Relaxed structures: Co4P4SeS3

In Co4P4SeS3, a fraction x of the P atoms was replaced by As. Every composition used one cell of 12 atoms with 4 of these sites, and the atoms and the lattice relaxed.

Co4P4SeS3 (R3), relaxed in HSE06:
{"group": "R3", "cell": {"a": 7.698, "c": 9.381}, "sites": [["Co", "3a", 0, 0, 0.2522], ["Co", "9b", 0.168, 0.3403, 0.582], ["P", "3a", 0, 0, 0.8705], ["P", "9b", 0.0897, 0.4074, 0.045], ["S", "9b", 0.0139, 0.7569, 0.1215], ["Se", "3a", 0, 0, 0.6316]]}

Co4P4SeS3 (R3), relaxed in PBE0-1/3:
{"group": "R3", "cell": {"a": 7.697, "c": 9.387}, "sites": [["Co", "3a", 0, 0, 0.252], ["Co", "9b", 0.1681, 0.34, 0.5821], ["P", "3a", 0, 0, 0.87], ["P", "9b", 0.09, 0.4072, 0.0452], ["S", "9b", 0.0149, 0.7574, 0.1213], ["Se", "3a", 0, 0, 0.6323]]}

Co4AsP3SeS3 (R3), relaxed in PBEsol:
{"group": "R3", "cell": {"a": 7.728, "c": 9.298}, "sites": [["As", "3a", 0, 0, 0.877], ["Co", "3a", 0, 0, 0.251], ["Co", "9b", 0.1643, 0.3334, 0.5829], ["P", "9b", 0.0888, 0.4096, 0.0435], ["S", "9b", 0.0113, 0.7539, 0.1227], ["Se", "3a", 0, 0, 0.6242]]}

Co4AsP3SeS3 (R3), relaxed in r2SCAN:
{"group": "R3", "cell": {"a": 7.803, "c": 9.446}, "sites": [["As", "3a", 0, 0, 0.8745], ["Co", "3a", 0, 0, 0.2528], ["Co", "9b", 0.1627, 0.3337, 0.5825], ["P", "9b", 0.0902, 0.4084, 0.0446], ["S", "9b", 0.0142, 0.7553, 0.1217], ["Se", "3a", 0, 0, 0.6266]]}

Co4AsP3SeS3 (R3), relaxed in PBE0-1/3:
{"group": "R3", "cell": {"a": 7.773, "c": 9.428}, "sites": [["As", "3a", 0, 0, 0.8734], ["Co", "3a", 0, 0, 0.2515], ["Co", "9b", 0.1646, 0.3336, 0.5828], ["P", "9b", 0.0903, 0.4079, 0.045], ["S", "9b", 0.0166, 0.7567, 0.1212], ["Se", "3a", 0, 0, 0.6279]]}

Co4As2P2SeS3 (P1), relaxed in PBEsol:
12
Lattice="-0.0002 -3.1409 4.4733 -3.8579 -3.1556 -2.2468 3.8593 -3.1566 -2.2479" pbc="T T T"
Co -0.017 -5.559 -2.319
S -1.943 -4.305 -2.168
As 1.005 -3.563 -1.674
S 2.872 -4.336 -0.593
P -1.946 -3.567 -0.084
P 0.008 -8.263 -0.015
Se 0.014 -5.962 -0.017
Co -0.053 -2.329 -0.008
Co 2.021 -5.514 1.091
Co -1.947 -5.467 1.167
As 0.934 -3.547 1.708
S -0.941 -4.307 2.783

Co4As2P2SeS3 (P1), relaxed in r2SCAN:
12
Lattice="-0.0001 -3.1842 4.5199 -3.9058 -3.1929 -2.2659 3.9078 -3.1945 -2.2672" pbc="T T T"
Co 0.001 -5.623 -2.338
S -1.966 -4.35 -2.165
As 1.035 -3.614 -1.679
S 2.89 -4.382 -0.603
P -1.97 -3.618 -0.101
P 0.009 -8.343 -0.01
Se 0.014 -6.056 -0.01
Co -0.054 -2.375 -0.005
Co 2.04 -5.581 1.122
Co -1.982 -5.533 1.171
As 0.929 -3.6 1.735
S -0.935 -4.355 2.804

Co4As2P2SeS3 (P1), relaxed in PBE0-1/3:
12
Lattice="0 -3.1763 4.505 -3.8948 -3.1825 -2.2568 3.8956 -3.1833 -2.2573" pbc="T T T"
Co -0.007 -5.601 -2.315
S -1.96 -4.329 -2.139
As 1.037 -3.604 -1.669
S 2.868 -4.361 -0.606
P -1.963 -3.61 -0.105
P 0.006 -8.307 -0.008
Se 0.012 -6.053 -0.008
Co -0.043 -2.359 -0.003
Co 2.022 -5.568 1.112
Co -1.968 -5.529 1.168
As 0.921 -3.593 1.732
S -0.919 -4.338 2.787

Co4As3PSeS3 (R3), relaxed in PBEsol:
{"group": "R3", "cell": {"a": 7.784, "c": 9.534}, "sites": [["As", "9b", 0.0056, 0.2547, 0.6239], ["Co", "3a", 0, 0, 0.7569], ["Co", "9b", 0.0099, 0.5139, 0.7494], ["P", "3a", 0, 0, 0.1254], ["S", "9b", 0.0878, 0.6719, 0.5431], ["Se", "3a", 0, 0, 0.3684]]}

Co4As3PSeS3 (R3), relaxed in r2SCAN:
{"group": "R3", "cell": {"a": 7.873, "c": 9.645}, "sites": [["As", "9b", 0.0084, 0.2561, 0.6233], ["Co", "3a", 0, 0, 0.755], ["Co", "9b", 0.0103, 0.5118, 0.7498], ["P", "3a", 0, 0, 0.1279], ["S", "9b", 0.0892, 0.675, 0.5439], ["Se", "3a", 0, 0, 0.3664]]}

Co4As3PSeS3 (R3), relaxed in PBE0-1/3:
{"group": "R3", "cell": {"a": 7.849, "c": 9.613}, "sites": [["As", "9b", 0.0863, 0.4102, 0.0437], ["Co", "3a", 0, 0, 0.2446], ["Co", "9b", 0.1643, 0.8228, 0.5839], ["P", "3a", 0, 0, 0.871], ["S", "9b", 0.0107, 0.7568, 0.1221], ["Se", "3a", 0, 0, 0.6354]]}

Co4As4SeS3 (R3), relaxed in PBEsol:
{"group": "R3", "cell": {"a": 7.863, "c": 9.545}, "sites": [["As", "3a", 0, 0, 0.8782], ["As", "9b", 0.0845, 0.4128, 0.0421], ["Co", "3a", 0, 0, 0.242], ["Co", "9b", 0.1585, 0.8238, 0.5852], ["S", "9b", 0.0067, 0.7534, 0.1236], ["Se", "3a", 0, 0, 0.6272]]}

Co4As4SeS3 (R3), relaxed in r2SCAN:
{"group": "R3", "cell": {"a": 7.946, "c": 9.675}, "sites": [["As", "3a", 0, 0, 0.8756], ["As", "9b", 0.086, 0.4114, 0.043], ["Co", "3a", 0, 0, 0.2443], ["Co", "9b", 0.1615, 0.8261, 0.5846], ["S", "9b", 0.0097, 0.7548, 0.1226], ["Se", "3a", 0, 0, 0.6293]]}

Co4As4SeS3 (R3), relaxed in PBE0-1/3:
{"group": "R3", "cell": {"a": 7.917, "c": 9.651}, "sites": [["As", "3a", 0, 0, 0.8745], ["As", "9b", 0.0865, 0.4109, 0.0434], ["Co", "3a", 0, 0, 0.2441], ["Co", "9b", 0.161, 0.8263, 0.5848], ["S", "9b", 0.0122, 0.7561, 0.122], ["Se", "3a", 0, 0, 0.6309]]}
